Relaxed structures from a DFT study of interstitial Cr in SiO2 (P3221)

They can include metastable forms and reference structures, such as a clean host or a free molecule. Learned potentials proposed many of the starting structures, and made any amorphous part.

A periodic cell (48 O and 24 Si atoms), relaxed in HSE06:
72
Lattice="-4.9196 -8.521 0 -9.8392 0 0 0 0 -10.8317" pbc="T T T"
Si -10.983 -2.001 -10.826
Si -6.076 -2.012 -10.827
O -12.023 -6.009 -10.177
O -7.099 -6.029 -10.171
O -9.533 -1.762 -10.173
O -4.622 -1.785 -10.177
O -9.564 -6.764 -9.682
O -4.636 -6.79 -9.682
O -7.079 -2.534 -9.678
O -2.155 -2.503 -9.676
Si -11.013 -6.522 -9.028
Si -6.081 -6.53 -9.024
Si -8.527 -2.282 -9.024
Si -3.608 -2.276 -9.024
O -11.538 -7.904 -8.394
O -6.603 -7.902 -8.366
O -9.056 -3.669 -8.397
O -4.102 -3.661 -8.374
O -10.927 -5.417 -7.857
O -5.981 -5.414 -7.866
O -3.539 -1.156 -7.864
O -8.441 -1.181 -7.848
Si -9.981 -4.279 -7.224
Si -5.042 -4.281 -7.219
Si -7.518 -0.024 -7.22
Si -2.608 -0.018 -7.212
O -13.39 -7.424 -6.555
O -8.472 -7.411 -6.559
O -10.898 -3.129 -6.577
O -5.977 -3.139 -6.578
O -9.046 -4.903 -6.068
O -4.116 -4.91 -6.059
O -6.556 -0.632 -6.073
O -1.673 -0.64 -6.055
Si -13.443 -6.291 -5.408
Si -8.525 -6.277 -5.412
Si -10.983 -2.017 -5.413
Si -6.054 -2.014 -5.424
O -11.98 -6.064 -4.781
O -7.059 -6.039 -4.791
O -9.534 -1.761 -4.761
O -4.601 -1.777 -4.77
O -7.068 -2.503 -4.269
O -2.147 -2.529 -4.258
O -9.515 -6.753 -4.231
O -4.604 -6.759 -4.234
Si -10.979 -6.523 -3.603
Si -6.069 -6.521 -3.611
Si -8.516 -2.257 -3.612
Si -3.598 -2.278 -3.608
O -6.591 -7.897 -2.963
O -4.127 -3.655 -2.964
O -9.032 -3.635 -2.963
O -11.476 -7.897 -2.934
O -10.929 -5.377 -2.469
O -6.019 -5.392 -2.46
O -8.433 -1.139 -2.453
O -3.517 -1.16 -2.45
Si -9.975 -4.26 -1.814
Si -5.076 -4.263 -1.809
Si -7.51 0 -1.793
Si -2.596 -0.009 -1.803
O -13.372 -7.381 -1.165
O -8.46 -7.404 -1.15
O -10.896 -3.115 -1.156
O -5.999 -3.104 -1.179
O -9.051 -4.9 -0.66
O -4.166 -4.893 -0.636
O -6.601 -0.622 -0.614
O -1.656 -0.621 -0.644
Si -8.544 -6.276 0
Si -3.63 -6.271 0.001

A periodic cell (48 O and 24 Si atoms), relaxed in DD-RSH-CAM:
72
Lattice="-4.9196 -8.521 0 -9.8392 0 0 0 0 -10.8317" pbc="T T T"
Si -6.154 -2.095 -10.82
O -11.936 -6.078 -10.203
O -7.03 -6.023 -10.226
O -9.739 -1.789 -10.077
O -4.821 -1.819 -10.012
O -2.355 -2.58 -9.888
O -7.279 -2.583 -9.811
O -9.474 -6.689 -9.692
O -4.569 -6.635 -9.69
Si -5.996 -6.342 -9.062
Si -10.894 -6.378 -9.043
Si -3.633 -2.182 -9.028
Si -8.59 -2.125 -9.038
O -11.324 -7.623 -8.177
O -6.433 -7.615 -8.235
O -8.323 -0.81 -8.201
O -10.809 -5.12 -8.083
O -5.916 -5.092 -8.08
O -3.991 -3.392 -8.074
O -9.001 -3.294 -8.056
O -3.332 -0.911 -8.138
Si -7.334 -8.486 -7.269
Si -7.294 -0.046 -7.277
Si -4.885 -4.313 -7.153
Si -9.908 -4.215 -7.144
O -6.304 -1.063 -6.562
O -8.272 -7.579 -6.368
O -3.937 -5.324 -6.392
O -1.427 -0.805 -6.349
O -13.033 -7.782 -6.172
O -8.957 -5.092 -6.229
O -10.86 -3.355 -6.219
O -5.702 -3.497 -6.064
Si -13.354 -6.452 -5.37
Si -8.487 -6.347 -5.391
Si -6.243 -2.156 -5.417
Si -1.383 -2.061 -5.38
O -7.692 -2.357 -4.801
O -7.126 -5.989 -4.653
O -2.808 -2.266 -4.721
O -12.048 -5.986 -4.592
O -9.583 -6.763 -4.319
O -4.672 -6.768 -4.329
O -10.151 -1.807 -4.244
O -5.272 -1.691 -4.248
Si -10.941 -6.463 -3.554
Si -6.05 -6.491 -3.592
Si -8.742 -2.18 -3.624
Si -3.897 -2.128 -3.58
O -6.56 -7.834 -2.912
O -8.86 -3.567 -2.851
O -4.073 -3.55 -2.886
O -11.405 -7.786 -2.816
O -8.342 -1.038 -2.603
O -5.864 -5.385 -2.468
O -10.746 -5.314 -2.48
O -3.509 -1.047 -2.493
Si -12.38 -8.517 -1.801
Si -7.505 -8.479 -1.809
Si -4.959 -4.275 -1.783
Si -9.853 -4.209 -1.785
O -8.411 -7.347 -1.151
O -10.818 -3.085 -1.208
O -13.333 -7.452 -1.094
O -5.913 -3.215 -1.086
O -3.991 -4.93 -0.709
O -6.609 -0.743 -0.687
O -1.709 -0.644 -0.675
O -8.99 -4.86 -0.62
Si -13.375 -6.283 -0.009
Si -8.476 -6.236 -0.01
Si -1.243 -2.028 -0.044

A periodic cell (1 Cr, 48 O and 24 Si atoms, net moment 4 μB), relaxed in HSE06:
73
Lattice="-4.9196 -8.521 0 -9.8392 0 0 0 0 -10.8317" pbc="T T T"
Si -6.074 -1.936 -10.792
O -9.558 -1.722 -10.26
O -7.143 -6.002 -10.197
O -12.106 -5.992 -10.1
O -4.68 -1.582 -10.073
O -9.607 -6.756 -9.804
Cr -12.066 -3.904 -9.76
O -4.72 -6.841 -9.705
O -7.11 -2.433 -9.671
Si -8.597 -2.198 -9.083
O -2.211 -2.092 -9.132
Si -10.98 -6.562 -9.031
Si -6.166 -6.543 -9.039
Si -3.761 -1.979 -8.812
O -11.533 -7.912 -8.402
O -9.061 -3.594 -8.405
O -4.181 -3.527 -8.388
O -6.744 -7.865 -8.348
O -10.872 -5.395 -7.912
O -6.002 -5.387 -7.927
O -8.518 -1.098 -7.891
O -3.901 -0.915 -7.615
Si -5.112 -4.236 -7.259
Si -12.483 -8.514 -7.233
Si -9.948 -4.23 -7.229
Si -7.616 -8.463 -7.128
O -6.05 -3.088 -6.654
O -13.385 -7.346 -6.591
O -10.946 -3.159 -6.579
O -8.409 -7.26 -6.446
O -4.169 -4.86 -6.111
O -9.01 -4.803 -6.061
O -1.707 -0.655 -6.076
O -6.597 -0.588 -6.094
Si -6.043 -1.972 -5.49
Si -3.635 -6.223 -5.435
Si -11.001 -2.028 -5.431
Si -8.51 -6.138 -5.317
O -4.58 -1.804 -4.857
O -12.02 -5.957 -4.804
O -9.536 -1.806 -4.799
O -7.071 -5.915 -4.649
O -4.624 -6.713 -4.263
O -7.013 -2.474 -4.328
O -2.16 -2.541 -4.28
O -9.559 -6.647 -4.213
Si -8.474 -2.317 -3.692
Si -3.61 -2.258 -3.651
Si -11.03 -6.42 -3.616
Si -6.052 -6.497 -3.547
O -8.801 -3.824 -3.194
O -11.545 -7.796 -2.969
O -6.531 -7.899 -2.93
O -4.124 -3.615 -2.941
O -3.572 -1.08 -2.563
O -10.952 -5.261 -2.496
O -8.365 -1.19 -2.54
O -5.949 -5.405 -2.363
Si -9.84 -4.19 -2.004
Si -7.516 -0.023 -1.859
Si -5.026 -4.238 -1.764
Si -2.592 -0.041 -1.816
O -10.457 -2.754 -1.686
O -13.404 -7.451 -1.157
O -8.44 -7.38 -1.218
O -5.906 -3.1 -1.062
O -9.05 -4.863 -0.756
O -6.567 -0.596 -0.696
O -4.091 -4.917 -0.619
O -1.781 -0.757 -0.646
Si -10.955 -2.21 -0.193
Si -8.555 -6.244 -0.096
Si -3.702 -6.357 -0.009

A periodic cell (1 Cr, 48 O and 24 Si atoms, charge -1, net moment 5 μB), relaxed in HSE06:
73
Lattice="-4.9196 -8.521 0 -9.8392 0 0 0 0 -10.8317" pbc="T T T"
Si -6.121 -1.986 -10.825
O -4.625 -1.804 -10.226
O -7.357 -5.708 -10.108
O -12.162 -5.896 -10.013
O -4.872 -6.542 -9.821
O -2.149 -2.607 -9.801
Cr -9.846 -0.249 -9.786
O -9.701 -6.765 -9.683
O -7.078 -2.525 -9.676
Si -6.273 -6.204 -9.05
Si -3.565 -2.272 -9.116
Si -8.553 -2.138 -8.971
Si -11.093 -6.481 -8.943
O -6.627 -7.679 -8.463
O -9.052 -3.642 -8.435
O -11.617 -7.869 -8.327
O -4.061 -3.595 -8.343
O -3.411 -1.086 -8.03
O -6.078 -5.164 -7.86
O -10.913 -5.388 -7.783
O -8.066 -1.495 -7.482
Si -7.476 -8.463 -7.31
Si -9.919 -4.231 -7.238
Si -5.017 -4.154 -7.174
Si -7.474 -0.07 -7.099
O -13.512 -7.538 -6.565
O -8.43 -7.375 -6.628
O -10.839 -3.099 -6.55
O -5.789 -2.967 -6.444
O -1.574 -0.574 -6.208
O -4.139 -4.98 -6.114
O -8.983 -4.879 -6.084
O -6.416 -0.402 -5.917
Si -13.487 -6.365 -5.454
Si -10.927 -1.926 -5.459
Si -8.512 -6.274 -5.446
Si -5.985 -1.833 -5.312
O -11.993 -6.209 -4.926
O -7.058 -6.069 -4.779
O -9.521 -1.611 -4.757
O -4.564 -1.559 -4.625
O -9.516 -6.826 -4.331
O -2.144 -2.378 -4.336
O -4.616 -6.751 -4.221
O -7.064 -2.37 -4.242
Si -10.957 -6.444 -3.706
Si -6.07 -6.496 -3.585
Si -3.537 -2.207 -3.568
Si -8.521 -2.118 -3.586
O -4.185 -3.598 -3.082
O -6.57 -7.846 -2.87
O -10.918 -5.118 -2.881
O -9.061 -3.448 -2.919
O -11.405 -7.718 -2.819
O -6.008 -5.344 -2.461
O -8.421 -0.923 -2.503
O -3.429 -1.172 -2.34
Si -5.092 -4.155 -1.877
Si -12.392 -8.394 -1.758
Si -10.097 -4.111 -1.814
Si -2.436 -0.094 -1.697
O -11.604 -3.316 -1.551
O -6.027 -3.018 -1.244
O -13.363 -7.275 -1.086
O -9.325 -5.39 -1.089
O -8.197 -7.659 -0.755
O -4.15 -4.735 -0.697
O -1.357 -0.828 -0.722
O -6.598 -0.561 -0.595
O -9.616 -3.079 -0.419
Si -11.076 -2.425 -0.304
Si -8.675 -6.319 -0.012
Si -3.672 -6.09 -0.008

A periodic cell (1 Cr, 48 O and 24 Si atoms, charge -2, net moment 4 μB), relaxed in HSE06:
73
Lattice="-4.9196 -8.521 0 -9.8392 0 0 0 0 -10.8317" pbc="T T T"
Si -8.556 -6.16 -10.783
Si -6.165 -2.052 -10.818
O -9.526 -1.81 -10.629
O -12.074 -6.16 -10.239
O -4.671 -1.823 -10.216
O -7.105 -5.923 -10.119
Cr -14.369 -8.494 -9.774
O -9.574 -6.707 -9.665
O -2.187 -2.51 -9.735
O -7.164 -2.449 -9.654
Si -11.075 -6.531 -9.058
Si -3.653 -2.34 -9.086
O -4.682 -6.687 -8.951
Si -6.218 -6.371 -8.821
Si -8.515 -1.948 -8.76
O -4.14 -3.738 -8.457
O -9.243 -3.426 -8.439
O -11.438 -7.917 -8.297
O -6.892 -7.781 -8.35
O -10.986 -5.357 -7.94
O -3.606 -1.24 -7.896
O -6.311 -5.17 -7.728
Si -10.039 -4.21 -7.312
O -7.722 -1.67 -7.275
Si -5.021 -4.322 -7.234
Si -2.763 -0.058 -7.216
Si -7.234 -0.156 -7.056
O -8.618 -7.484 -6.509
O -11.016 -3.227 -6.469
O -13.269 -7.709 -6.408
O -5.587 -3.081 -6.425
O -9.007 -4.889 -6.254
O -4.06 -5.159 -6.244
O -1.794 -0.696 -6.09
O -6.13 -0.46 -5.894
Si -8.514 -6.222 -5.518
Si -13.412 -6.451 -5.432
Si -1.244 -2.041 -5.391
Si -5.961 -1.973 -5.349
O -7.022 -6.051 -4.93
O -9.643 -1.725 -4.766
O -11.998 -6.129 -4.729
O -7.18 -2.53 -4.445
O -4.667 -1.843 -4.426
O -4.648 -6.83 -4.295
O -9.429 -6.551 -4.261
O -2.186 -2.508 -4.168
Si -6.094 -6.509 -3.687
Si -8.552 -2.206 -3.686
Si -10.897 -6.557 -3.628
Si -3.578 -2.315 -3.384
O -11.084 -8.071 -3.099
O -6.659 -7.844 -2.974
O -9.069 -3.527 -2.925
O -3.988 -3.697 -2.688
O -6.032 -5.326 -2.604
O -8.331 -1.012 -2.644
O -10.847 -5.421 -2.496
O -3.527 -1.119 -2.315
Si -12.205 -8.491 -2.001
Si -7.551 -8.436 -1.762
Si -10.027 -4.226 -1.824
O -12.87 -7.062 -1.736
Si -5.083 -4.374 -1.698
O -11.136 -3.18 -1.287
O -8.442 -7.261 -1.134
O -6.048 -3.221 -1.109
O -6.565 -0.673 -0.74
O -9.106 -4.804 -0.63
O -1.746 -0.588 -0.609
O -4.341 -5.175 -0.545
Si -13.478 -6.661 -0.218
Si -1.211 -2.052 -0.123

A periodic cell (1 Cr, 48 O and 24 Si atoms, charge -4, net moment 4 μB), relaxed in HSE06:
73
Lattice="-4.9196 -8.521 0 -9.8392 0 0 0 0 -10.8317" pbc="T T T"
Si -1.107 -1.63 -10.688
Cr -4.799 -7.922 -10.56
O -11.807 -6.085 -10.418
O -7.204 -6.009 -10.362
O -4.766 -1.753 -10.161
Si -3.615 -5.829 -10.148
O -9.518 -6.979 -9.899
O -9.74 -2.692 -9.887
O -7.104 -2.699 -9.712
O -2.231 -2.255 -9.569
Si -10.872 -6.483 -9.191
Si -6.186 -6.581 -9.137
Si -8.509 -2.442 -8.98
Si -3.659 -1.93 -8.992
O -3.42 -5.168 -8.665
O -5.814 -5.09 -8.558
O -11.41 -7.723 -8.303
O -8.469 -0.936 -8.342
O -10.468 -5.307 -8.167
O -3.685 -0.545 -8.14
O -4.116 -2.966 -7.874
O -7.085 -7.006 -7.766
O -8.541 -3.484 -7.744
Si -4.617 -4.513 -7.614
Si -7.394 -0.179 -7.418
Si -7.646 -8.329 -7.11
Si -9.725 -4.361 -7.131
O -6.472 -1.284 -6.716
O -5.824 -3.907 -6.482
O -1.587 -0.82 -6.536
O -10.807 -3.386 -6.437
O -13.102 -7.878 -6.289
O -3.93 -5.308 -6.306
O -9.037 -5.256 -6.007
O -8.49 -7.844 -5.805
Si -6.25 -2.59 -5.776
Si -1.297 -2.075 -5.576
Si -13.357 -6.536 -5.432
Si -8.504 -6.411 -5.062
O -7.62 -2.89 -4.962
O -11.996 -6.15 -4.66
O -2.562 -2.42 -4.662
O -5.169 -2.067 -4.693
O -9.895 -1.704 -4.619
O -7.065 -6.032 -4.463
O -4.63 -6.94 -4.338
O -9.554 -6.537 -3.875
Si -8.627 -2.352 -3.848
Si -3.883 -2.209 -3.772
Si -5.931 -6.618 -3.458
Si -11.055 -6.344 -3.371
O -7.86 -1.261 -2.992
O -3.8 -0.834 -2.961
O -6.516 -7.98 -2.851
O -9.09 -3.589 -2.94
O -4 -3.515 -2.841
O -11.416 -7.669 -2.586
O -11.17 -5.031 -2.462
O -5.63 -5.486 -2.359
Si -7.769 -8.514 -1.951
Si -7.595 -0.103 -1.89
Si -4.856 -4.241 -1.676
Si -10.119 -4.02 -1.742
O -13.818 -7.876 -1.51
O -8.576 -7.191 -1.496
O -5.991 -3.188 -1.204
O -10.872 -2.751 -1.198
O -9.24 -4.86 -0.687
O -2.487 -0.857 -0.718
O -6.813 -0.788 -0.64
O -3.922 -4.614 -0.454
Si -8.618 -6.257 -0.189
Si -6.155 -2.108 -0.014

A periodic cell (1 Cr, 48 O and 24 Si atoms, charge -2, atomic moments summing to 3.2 μB), relaxed in r2SCAN:
73
Lattice="-4.9196 -8.521 0 -9.8392 0 0 0 0 -10.8317" pbc="T T T"
Si -8.543 -6.167 -10.778
Si -6.173 -2.057 -10.822
O -9.503 -1.814 -10.602
O -12.043 -6.142 -10.268
O -4.678 -1.817 -10.22
O -7.082 -5.934 -10.124
Cr -14.337 -8.478 -9.74
O -7.171 -2.475 -9.659
O -2.186 -2.493 -9.742
O -9.555 -6.698 -9.639
Si -11.071 -6.523 -9.059
Si -3.656 -2.335 -9.088
O -4.654 -6.672 -8.915
Si -6.203 -6.373 -8.812
Si -8.522 -1.938 -8.783
O -4.147 -3.736 -8.461
O -9.26 -3.412 -8.446
O -11.457 -7.91 -8.31
O -6.87 -7.792 -8.346
O -11.006 -5.349 -7.937
O -3.613 -1.232 -7.895
O -6.322 -5.163 -7.722
Si -10.067 -4.189 -7.315
O -7.713 -1.691 -7.291
Si -5.021 -4.319 -7.225
Si -2.771 -0.047 -7.21
Si -7.25 -0.164 -7.074
O -8.624 -7.441 -6.543
O -11.062 -3.198 -6.494
O -13.293 -7.736 -6.4
O -5.559 -3.074 -6.397
O -4.063 -5.173 -6.244
O -9.045 -4.854 -6.233
O -1.825 -0.676 -6.051
O -6.127 -0.44 -5.915
Si -8.523 -6.196 -5.523
Si -13.426 -6.469 -5.427
Si -1.25 -2.033 -5.384
Si -5.917 -1.938 -5.338
O -7.025 -6.025 -4.934
O -9.617 -1.752 -4.806
O -12.003 -6.151 -4.729
O -4.597 -1.764 -4.45
O -7.127 -2.49 -4.41
O -4.663 -6.842 -4.281
O -9.423 -6.564 -4.259
O -2.151 -2.516 -4.13
Si -6.121 -6.532 -3.687
Si -8.539 -2.21 -3.697
Si -10.896 -6.574 -3.628
Si -3.571 -2.331 -3.383
O -11.088 -8.095 -3.098
O -6.727 -7.882 -3.022
O -9.048 -3.543 -2.942
O -4.053 -3.734 -2.768
O -8.37 -1.007 -2.645
O -10.845 -5.431 -2.496
O -6.065 -5.394 -2.549
O -3.527 -1.195 -2.24
Si -12.225 -8.497 -2.003
Si -7.563 -8.464 -1.759
Si -10.013 -4.235 -1.834
O -12.882 -7.057 -1.747
Si -5.103 -4.389 -1.708
O -11.109 -3.171 -1.289
O -8.452 -7.287 -1.122
O -6.055 -3.218 -1.125
O -6.59 -0.675 -0.735
O -9.092 -4.812 -0.634
O -1.691 -0.568 -0.625
O -4.31 -5.141 -0.548
Si -13.464 -6.641 -0.22
Si -1.192 -2.042 -0.12

A periodic cell (1 Cr, 48 O and 24 Si atoms, net moment 4 μB), relaxed in DD-RSH-CAM:
73
Lattice="-4.9196 -8.521 0 -9.8392 0 0 0 0 -10.8317" pbc="T T T"
Si -6.089 -1.968 -10.784
O -9.613 -1.743 -10.219
O -7.222 -6.03 -10.142
O -12.187 -5.981 -10.034
O -4.762 -1.589 -9.996
O -9.691 -6.729 -9.877
O -4.793 -6.829 -9.762
Cr -2.304 -3.895 -9.73
O -7.171 -2.429 -9.722
O -2.278 -2.069 -9.167
Si -8.612 -2.171 -9.085
Si -11.004 -6.519 -9.042
Si -6.189 -6.525 -9.04
Si -3.785 -1.939 -8.792
O -11.514 -7.835 -8.359
O -6.733 -7.809 -8.289
O -9.042 -3.525 -8.347
O -4.15 -3.487 -8.348
O -10.837 -5.327 -7.985
O -5.958 -5.344 -7.994
O -8.468 -1.043 -7.953
O -3.875 -0.874 -7.619
Si -5.076 -4.245 -7.271
Si -12.445 -8.509 -7.242
Si -9.921 -4.226 -7.232
Si -7.584 -8.468 -7.11
O -5.991 -3.134 -6.618
O -13.338 -7.399 -6.535
O -10.91 -3.201 -6.54
O -8.345 -7.312 -6.359
O -4.15 -4.931 -6.174
O -6.559 -0.647 -6.17
O -9.006 -4.877 -6.115
O -1.686 -0.722 -6.123
Si -6.048 -1.996 -5.503
Si -3.657 -6.255 -5.436
Si -11.015 -2.061 -5.43
Si -8.534 -6.161 -5.302
O -9.595 -1.827 -4.753
O -4.634 -1.82 -4.809
O -12.096 -5.972 -4.742
O -7.152 -5.914 -4.57
O -7.077 -2.442 -4.401
O -4.704 -6.695 -4.323
O -9.633 -6.628 -4.26
O -2.215 -2.538 -4.327
Si -8.488 -2.295 -3.7
Si -3.618 -2.23 -3.651
Si -11.056 -6.386 -3.606
Si -6.072 -6.463 -3.54
O -8.767 -3.791 -3.191
O -6.504 -7.834 -2.865
O -11.538 -7.728 -2.905
O -4.103 -3.543 -2.881
O -8.327 -1.148 -2.597
O -3.515 -1.026 -2.628
O -10.914 -5.207 -2.543
O -5.894 -5.355 -2.408
Si -9.786 -4.193 -2.022
Si -7.487 -0.031 -1.857
Si -4.984 -4.236 -1.755
Si -2.554 -0.046 -1.815
O -10.342 -2.765 -1.66
O -8.4 -7.434 -1.168
O -13.344 -7.506 -1.085
O -5.845 -3.153 -0.988
O -9.018 -4.927 -0.822
O -6.544 -0.678 -0.756
O -4.066 -4.977 -0.661
O -1.77 -0.829 -0.699
Si -10.942 -2.253 -0.218
Si -8.576 -6.276 -0.105
Si -3.719 -6.385 -0.003

A periodic cell (1 Cr, 48 O and 24 Si atoms, charge -1, net moment 5 μB), relaxed in DD-RSH-CAM:
73
Lattice="-4.9196 -8.521 0 -9.8392 0 0 0 0 -10.8317" pbc="T T T"
Si -6.129 -2.012 -10.826
O -4.676 -1.819 -10.175
O -12.241 -5.918 -9.952
O -7.424 -5.736 -10.049
O -4.94 -6.521 -9.883
O -2.213 -2.601 -9.872
O -9.78 -6.745 -9.765
Cr -9.906 -0.239 -9.816
O -7.126 -2.514 -9.719
Si -6.284 -6.181 -9.055
Si -3.57 -2.244 -9.121
Si -11.109 -6.455 -8.952
Si -8.548 -2.124 -8.963
O -6.599 -7.614 -8.402
O -9.019 -3.593 -8.374
O -11.585 -7.811 -8.273
O -4.031 -3.514 -8.278
O -3.349 -1.035 -8.104
O -6.023 -5.104 -7.934
O -10.87 -5.346 -7.845
O -8.007 -1.449 -7.539
Si -7.428 -8.468 -7.319
Si -9.884 -4.242 -7.233
Si -4.987 -4.151 -7.176
Si -7.423 -0.062 -7.092
O -8.378 -7.45 -6.571
O -13.452 -7.575 -6.514
O -10.776 -3.157 -6.477
O -5.753 -3.02 -6.382
O -1.536 -0.647 -6.278
O -4.133 -5.043 -6.177
O -8.967 -4.969 -6.138
O -6.388 -0.456 -5.939
Si -13.505 -6.384 -5.451
Si -10.937 -1.953 -5.458
Si -8.534 -6.328 -5.445
Si -6.007 -1.867 -5.304
O -12.06 -6.205 -4.845
O -7.135 -6.103 -4.716
O -9.586 -1.624 -4.697
O -4.645 -1.576 -4.554
O -9.592 -6.847 -4.394
O -2.218 -2.338 -4.398
O -4.687 -6.74 -4.279
O -7.134 -2.365 -4.295
Si -10.966 -6.421 -3.697
Si -6.09 -6.475 -3.579
Si -3.554 -2.17 -3.566
Si -8.538 -2.087 -3.577
O -4.149 -3.544 -3.029
O -10.814 -5.089 -2.93
O -6.548 -7.779 -2.792
O -9.047 -3.368 -2.836
O -11.401 -7.632 -2.748
O -8.364 -0.872 -2.555
O -5.963 -5.294 -2.522
O -3.388 -1.116 -2.384
Si -5.051 -4.16 -1.878
Si -10.074 -4.112 -1.805
Si -12.366 -8.389 -1.75
Si -2.421 -0.076 -1.683
O -11.594 -3.356 -1.593
O -5.971 -3.065 -1.193
O -9.28 -5.385 -1.109
O -13.331 -7.331 -1.014
O -4.119 -4.805 -0.752
O -1.374 -0.885 -0.766
O -8.162 -7.66 -0.718
O -6.583 -0.623 -0.647
O -9.693 -3.125 -0.385
Si -11.135 -2.466 -0.351
Si -8.69 -6.325 -0.021
Si -3.696 -6.123 0

A periodic cell (1 Cr, 48 O and 24 Si atoms, charge -2, net moment 4 μB), relaxed in DD-RSH-CAM:
73
Lattice="-4.9196 -8.521 0 -9.8392 0 0 0 0 -10.8317" pbc="T T T"
Si -8.566 -6.194 -10.77
O -9.599 -1.827 -10.509
O -12.106 -6.178 -10.21
O -4.753 -1.833 -10.161
O -7.168 -5.935 -10.048
Cr -14.431 -8.467 -9.757
O -2.278 -2.493 -9.81
O -9.627 -6.698 -9.699
O -7.24 -2.439 -9.727
Si -11.09 -6.503 -9.055
Si -3.687 -2.311 -9.086
O -4.732 -6.645 -8.993
Si -6.236 -6.333 -8.79
Si -8.509 -1.93 -8.76
O -4.142 -3.669 -8.389
O -9.23 -3.371 -8.375
O -6.854 -7.732 -8.268
O -11.443 -7.841 -8.243
O -10.96 -5.301 -7.999
O -3.566 -1.188 -7.951
O -6.282 -5.123 -7.734
O -7.623 -1.663 -7.35
Si -10.021 -4.208 -7.312
Si -4.999 -4.318 -7.205
Si -2.731 -0.064 -7.205
Si -7.199 -0.161 -7.057
O -8.568 -7.529 -6.461
O -13.229 -7.767 -6.355
O -10.981 -3.275 -6.422
O -4.056 -5.238 -6.299
O -9.002 -4.954 -6.319
O -5.538 -3.135 -6.316
O -1.792 -0.77 -6.12
O -6.103 -0.499 -5.925
Si -8.533 -6.242 -5.529
Si -13.441 -6.492 -5.437
Si -1.258 -2.079 -5.385
Si -5.956 -1.976 -5.33
O -7.09 -6.036 -4.88
O -12.081 -6.159 -4.671
O -9.688 -1.769 -4.729
O -7.212 -2.478 -4.473
O -4.722 -6.826 -4.351
O -4.71 -1.808 -4.374
O -9.51 -6.532 -4.338
O -2.239 -2.502 -4.2
Si -6.122 -6.486 -3.691
Si -8.556 -2.176 -3.686
Si -10.924 -6.537 -3.638
Si -3.595 -2.288 -3.39
O -11.052 -8.035 -3.089
O -6.686 -7.789 -2.957
O -9.031 -3.462 -2.867
O -4.013 -3.646 -2.694
O -8.306 -0.952 -2.707
O -10.802 -5.374 -2.561
O -5.988 -5.316 -2.626
O -3.479 -1.111 -2.331
Si -12.162 -8.495 -2.027
Si -7.518 -8.447 -1.762
Si -9.984 -4.232 -1.833
O -12.777 -7.073 -1.713
Si -5.057 -4.374 -1.717
O -11.073 -3.219 -1.249
O -8.391 -7.328 -1.057
O -6.01 -3.27 -1.067
O -6.564 -0.747 -0.811
O -9.081 -4.881 -0.687
O -1.682 -0.637 -0.684
O -4.281 -5.19 -0.625
Si -13.45 -6.657 -0.255
Si -1.228 -2.082 -0.122
Si -6.191 -2.083 0

A periodic cell (1 Cr, 48 O and 24 Si atoms, atomic moments summing to 3.3 μB), relaxed in r2SCAN:
73
Lattice="-4.9196 -8.521 0 -9.8392 0 0 0 0 -10.8317" pbc="T T T"
Si -6.072 -1.927 -10.796
O -9.552 -1.721 -10.266
O -7.125 -6.001 -10.204
O -12.089 -6.001 -10.123
O -4.663 -1.582 -10.09
O -9.585 -6.757 -9.786
Cr -12.053 -3.914 -9.774
O -4.701 -6.843 -9.689
O -7.099 -2.43 -9.662
Si -8.595 -2.205 -9.082
O -2.19 -2.097 -9.133
Si -10.976 -6.571 -9.033
Si -6.157 -6.55 -9.036
Si -3.751 -1.989 -8.823
O -11.539 -7.927 -8.413
O -6.745 -7.876 -8.356
O -9.065 -3.607 -8.413
O -4.186 -3.536 -8.397
O -10.882 -5.412 -7.897
O -6.003 -5.401 -7.908
O -8.526 -1.11 -7.879
O -3.901 -0.927 -7.62
Si -5.117 -4.233 -7.255
Si -12.492 -8.513 -7.232
Si -9.96 -4.232 -7.23
Si -7.622 -8.464 -7.13
O -6.058 -3.073 -6.665
O -13.389 -7.33 -6.602
O -10.954 -3.15 -6.586
O -8.42 -7.25 -6.464
O -9.017 -4.792 -6.053
O -4.176 -4.842 -6.09
O -6.607 -0.575 -6.08
O -1.715 -0.645 -6.062
Si -6.041 -1.965 -5.489
Si -3.628 -6.212 -5.432
Si -10.998 -2.023 -5.429
Si -8.506 -6.132 -5.322
O -4.568 -1.801 -4.867
O -12.001 -5.957 -4.814
O -9.524 -1.805 -4.805
O -7.054 -5.916 -4.671
O -6.999 -2.478 -4.315
O -2.15 -2.545 -4.271
O -4.607 -6.712 -4.25
O -9.541 -6.647 -4.202
Si -8.47 -2.324 -3.689
Si -3.608 -2.267 -3.652
Si -6.049 -6.503 -3.551
Si -11.022 -6.428 -3.615
O -8.809 -3.831 -3.19
O -11.548 -7.811 -2.983
O -4.136 -3.631 -2.958
O -6.541 -7.912 -2.948
O -3.582 -1.093 -2.55
O -10.955 -5.276 -2.481
O -8.37 -1.204 -2.525
O -5.963 -5.415 -2.356
Si -9.851 -4.188 -1.993
Si -7.525 -0.021 -1.859
Si -5.039 -4.238 -1.767
Si -2.602 -0.036 -1.819
O -10.484 -2.751 -1.685
O -13.419 -7.438 -1.177
O -8.447 -7.363 -1.231
O -5.917 -3.083 -1.083
O -9.051 -4.846 -0.739
O -6.576 -0.576 -0.68
O -4.104 -4.907 -0.609
O -1.784 -0.734 -0.634
Si -10.964 -2.194 -0.186
Si -8.548 -6.235 -0.092
Si -3.7 -6.353 -0.012
